Computed properties of LaRu3As2 (P6/mmm)

The starting structure is that of YRu3Si2 (P6/mmm), with Y replaced by La and Si replaced by As.

We optimised the atoms and lattice with plane-wave PBEsol in VASP, keeping the symmetry. We then ran LAK (VASP) on the result. For comparison we relaxed it with the machine-learned potential MACE-MPA-0.

Computing times, on virtual CPUs of a shared server
Method | k-points | One run
PBEsol (VASP) | 8×8×11 | 1.9 min on 1 CPU
LAK (VASP) | 8×8×11 | 4.8 min on 1 CPU
MACE-MPA-0 | n/a | under 1 s on 1 CPU
One run is the wall time to compute the 6-atom cell from scratch, at fixed geometry with those k-points, plus any analysis of its bands, orbitals and charges, which differs between methods.

A machine-learned potential finds that this structure, once disturbed, distorts and gains at least 11 meV per atom. The density of states is a broadened average over interpolated bands, and can be 20% or more from the value at the Fermi level itself.

Method | Formation energy (eV/atom) | Volume per atom (Å³) | Bulk modulus (GPa) | Density of states at E_F (states/eV per atom)
PBEsol | −0.508 | 17.10 | n/a | 0.66
MACE-MPA-0 | −0.484 | 17.77 | 155 | n/a
LAK | n/a | n/a | n/a | 0.59

It has no band gap in PBEsol, and the states at the Fermi level are mainly Ru d.

At 0 K, MACE-MPA-0 finds it unstable, with imaginary vibration in a supercell of 48 atoms (down to 28i cm⁻¹).

The crystal is hexagonal (P6/mmm). Its primitive cell in POSCAR format:
LaRu3As2
1.0
-2.8274 -4.8971 0
5.6547 0 0
0 0 3.7051
As Ru La
2 3 1
Direct
0.6667 0.3333 0
0.3333 0.6667 0
0.5 0.5 0.5
0.5 0 0.5
0 0.5 0.5
0 0 0